Computed properties of CaZn7O8 (P3m1)

The starting structure is a calculated one, made by putting other elements into a structure from the Materials Project or the Crystallography Open Database and relaxing it with the learned potential PET-OMat.

Method
VASP relaxed the cell in r2SCAN, with PBE PAW potentials (O, Ca_sv, Zn), a 520 eV cutoff, Gaussian smearing of 0.02 eV. A copy was also relaxed with PBEsol (VASP) and the machine-learned potential MACE-MPA-0.

Computing times, on virtual CPUs of a shared Intel Xeon server
Method | k-points | One run
r2SCAN (VASP) | 4×4×5 | not given
r2SCAN (GPAW) | 4×4×5 | 12 min on 8 CPUs
PBEsol (VASP) | 4×4×5 | not given
mBJ (VASP) | 4×4×5 | not given
MN15-L (VASP) | 4×4×5 | not given
HSE06 (Quantum ESPRESSO) | 2×2×3 | not given
DD-r2SCANH (VASP) | 2×2×3 | not given
MACE-MPA-0 | n/a | under 1 s on 1 CPU
One run is the wall time to compute the 16-atom cell from scratch, at fixed geometry with those k-points, plus any analysis of its bands, orbitals and charges, which differs between methods. One run of DD-r2SCANH (VASP) leaves out the run for its permittivity.

Structure
The crystal is trigonal, P3m1 (No. 156), with a = 6.620 Å, c = 5.261 Å. Its sites are O 1a (0, 0, 0.430), 1b (1/3, 2/3, 0.876), 3d (0.0026, 0.5013, 0.373), 3d (0.3610, 0.1805, 0.871); Ca 1a (0, 0, 0.998); Zn 1b (1/3, 2/3, 0.494), 3d (1/2, 0.0000, 0.993), 3d (0.3432, 0.1716, 0.499). Ca has 4 O at 2.18 to 2.27 Å; Zn has 4 O at 1.95 to 2.01 Å.

Properties
Property | r2SCAN | PBEsol | MACE-MPA-0
Formation energy (eV/atom) | −1.819 | −1.653 | −1.732
Bulk modulus (GPa) | n/a | 133 | 116
Shear modulus (GPa) | n/a | 34 | 32

Stability
At 0 K, PBEsol finds no imaginary vibration at the zone centre.